Relaxed structures: Cd2Zn3S3Se2

A uniaxial stress strained Cd2Zn3S3Se2 along [0001]. Positive strain is tensile. Indices refer to the conventional cell of the ordered crystal (R3m). The atoms and the rest of the lattice relaxed, so that the only stress is the imposed one.

Cd2Zn3S3Se2 (R3m), relaxed in PBEsol (VASP):
{"group": "R3m", "cell": {"a": 3.994, "c": 49.257}, "sites": [["Cd", "3a", 0, 0, 0.0012], ["Cd", "3a", 0, 0, 0.5318], ["S", "3a", 0, 0, 0.2178], ["S", "3a", 0, 0, 0.4806], ["S", "3a", 0, 0, 0.6872], ["Se", "3a", 0, 0, 0.0842], ["Se", "3a", 0, 0, 0.948], ["Zn", "3a", 0, 0, 0.1337], ["Zn", "3a", 0, 0, 0.2647], ["Zn", "3a", 0, 0, 0.7342]]}

Cd2Zn3S3Se2 (R3m), +0.8% uniaxial strain along [0001], relaxed in PBEsol (VASP):
{"group": "Cm", "cell": {"a": 6.901, "b": 3.984, "c": 16.71, "beta": 97.91}, "sites": [["Cd", "2a", 0.001, 0, 0.0032], ["Cd", "2a", 0.0316, 0.5, 0.5949], ["S", "2a", 0.1873, 0.5, 0.0621], ["S", "2a", 0.2179, 0, 0.6539], ["S", "2a", 0.4809, 0, 0.4421], ["Se", "2a", 0.0843, 0, 0.2528], ["Se", "2a", 0.4479, 0.5, 0.8443], ["Zn", "2a", 0.1337, 0, 0.4007], ["Zn", "2a", 0.2341, 0.5, 0.2022], ["Zn", "2a", 0.2644, 0, 0.7937]]}

Cd2Zn3S3Se2 (R3m), +1.6% uniaxial strain along [0001], relaxed in PBEsol (VASP):
{"group": "Cm", "cell": {"a": 6.885, "b": 3.975, "c": 16.84, "beta": 97.83}, "sites": [["Cd", "2a", 0.4685, 0, 0.4055], ["Cd", "2a", 0.4991, 0.5, 0.9972], ["S", "2a", 0.019, 0.5, 0.5575], ["S", "2a", 0.282, 0.5, 0.3457], ["S", "2a", 0.3126, 0, 0.9375], ["Se", "2a", 0.0519, 0, 0.1553], ["Se", "2a", 0.4156, 0.5, 0.7469], ["Zn", "2a", 0.2357, 0.5, 0.2066], ["Zn", "2a", 0.266, 0, 0.7982], ["Zn", "2a", 0.3663, 0.5, 0.5997]]}

Cd2Zn3S3Se2 (R3m), +2.4% uniaxial strain along [0001], relaxed in PBEsol (VASP):
{"group": "Cm", "cell": {"a": 6.87, "b": 3.966, "c": 16.969, "beta": 97.75}, "sites": [["Cd", "2a", 0.0007, 0, 0.0025], ["Cd", "2a", 0.0313, 0.5, 0.5942], ["S", "2a", 0.1876, 0.5, 0.0629], ["S", "2a", 0.2181, 0, 0.6547], ["S", "2a", 0.4812, 0, 0.4428], ["Se", "2a", 0.0845, 0, 0.2534], ["Se", "2a", 0.4482, 0.5, 0.845], ["Zn", "2a", 0.1336, 0, 0.3999], ["Zn", "2a", 0.2339, 0.5, 0.2015], ["Zn", "2a", 0.2642, 0, 0.7931]]}

Cd2Zn3S3Se2 (R3m), +2.4% uniaxial strain along [0001], other dimensions held, relaxed in PBEsol (VASP):
{"group": "Cm", "cell": {"a": 6.917, "b": 3.993, "c": 16.971, "beta": 97.79}, "sites": [["Cd", "2a", 0.001, 0, 0.0029], ["Cd", "2a", 0.0315, 0.5, 0.5947], ["S", "2a", 0.1875, 0.5, 0.0625], ["S", "2a", 0.2181, 0, 0.6544], ["S", "2a", 0.481, 0, 0.4427], ["Se", "2a", 0.0845, 0, 0.2531], ["Se", "2a", 0.4481, 0.5, 0.8448], ["Zn", "2a", 0.1335, 0, 0.4001], ["Zn", "2a", 0.234, 0.5, 0.2016], ["Zn", "2a", 0.2643, 0, 0.7933]]}
